InCuTa2O6 (R32)

InCuTa2O6 was built from LiCuTa2O6 (R32) by replacing Li by In.

We optimised the atoms and lattice with plane-wave PBEsol in VASP, keeping the symmetry. For comparison we relaxed it with the machine-learned potential MACE-MPA-0.

Computing times, on virtual CPUs of a shared server
Method | k-points | One run
PBEsol (VASP) | 7×7×7 | 3.1 min on 1 CPU
MACE-MPA-0 | n/a | under 1 s on 1 CPU
One run is the wall time to compute the 10-atom cell from scratch, at fixed geometry with those k-points, plus any analysis of its bands, orbitals and charges, which differs between methods.

A machine-learned potential finds that this structure, once disturbed, distorts and gains at least 22 meV per atom.

data_InCuTa2O6
_symmetry_space_group_name_H-M 'R32'
_symmetry_Int_Tables_number 155
_cell_length_a 5.424
_cell_length_b 5.424
_cell_length_c 14.131
_cell_angle_alpha 90
_cell_angle_beta 90
_cell_angle_gamma 120
loop_
_atom_site_label
_atom_site_fract_x
_atom_site_fract_y
_atom_site_fract_z
In1 0 0 0.5
O1 0 0.3896 0
O2 0 0.5276 0.5
Cu1 0 0 0
Ta1 0 0 0.2516

Ta has 6 O at 1.98 to 2.04 Å; Cu has 3 O at 2.11 Å.

At 0 K, MACE-MPA-0 finds a vibration that is very soft or unstable.

Method | Band gap (eV) | Formation energy (eV/atom) | Volume per atom (Å³) | Bulk modulus (GPa)
PBEsol | 0.03 | −2.054 | 12.00 | n/a
MACE-MPA-0 | n/a | −2.135 | 12.64 | 112